Computed properties of Ag4Cu5Al3 (P3m1)

The starting structure is that of Cu3Al (Fm-3m), with 4/9 of the Cu replaced by Ag in one ordered arrangement.

Method
r2SCAN: meta-GGA DFT (our DFT code), gave the structure
HSE06: hybrid DFT (our DFT code), relaxed for itself
HISS+SOC: hybrid DFT (our DFT code), at the r2SCAN geometry
MACE-MPA-0: machine-learned potential, relaxed for itself

Computing times, on virtual CPUs of a shared AMD EPYC server
Method | k-points | One run
r2SCAN (our DFT code) | 9×9×3 | 93 s on 1 CPU
r2SCAN (VASP) | 9×9×3 | not given
r2SCAN+rVV10 (our DFT code) | 9×9×3 | 58 s on 1 CPU
HISS+SOC (our DFT code) | 9×9×3 | 7.2 min on 16 CPUs
HSE06 (our DFT code) | 9×9×3 | 90 s on 8 CPUs
MACE-MPA-0 | n/a | under 1 s on 1 CPU
One run is the wall time to compute the 12-atom cell from scratch, at fixed geometry with those k-points, plus any analysis of its bands, orbitals and charges, which differs between methods.

A machine-learned potential finds that this structure, once disturbed, distorts and gains at least 41 meV per atom. HSE06 tends to make a metal's bands too wide and its moments too large, so a GGA is often nearer to measurement. HISS+SOC tends to make a metal's bands too wide and its moments too large, so a GGA is often nearer to measurement. HISS is a doubly range-separated hybrid on PBE, with exact exchange only at middle range. The density of states is a broadened average over interpolated bands, and can be 20% or more from the value at the Fermi level itself.

Structure
The crystal is trigonal (P3m1). Its primitive cell in extended XYZ format, in Å:
12
Lattice="4.2956 0 0 -2.1478 3.7201 0 0 0 10.6631" pbc="T T T"
Al 0 0 0.025
Al 2.148 1.24 3.499
Al 0 2.48 7.114
Cu 0 2.48 1.674
Cu 0 0 2.601
Cu 2.148 1.24 6.384
Cu 2.148 1.24 8.952
Cu 0 2.48 9.742
Ag 2.148 1.24 0.895
Ag 0 0 5.378
Ag 0 2.48 4.276
Ag 0 0 8.107

Properties
Property | Method and value
Formation energy (eV/atom) | r2SCAN gives −0.022, HSE06 gives −0.057, MACE-MPA-0 gives −0.037
Volume per atom (Å³) | r2SCAN gives 14.20, HSE06 gives 14.59, MACE-MPA-0 gives 14.69
Density of states within 0.4 eV of E_F (states/eV per atom) | r2SCAN gives 0.25, HSE06 gives 0.22, HISS+SOC gives 0.21

It has no band gap in r2SCAN. It has none in HISS+SOC or HSE06 either.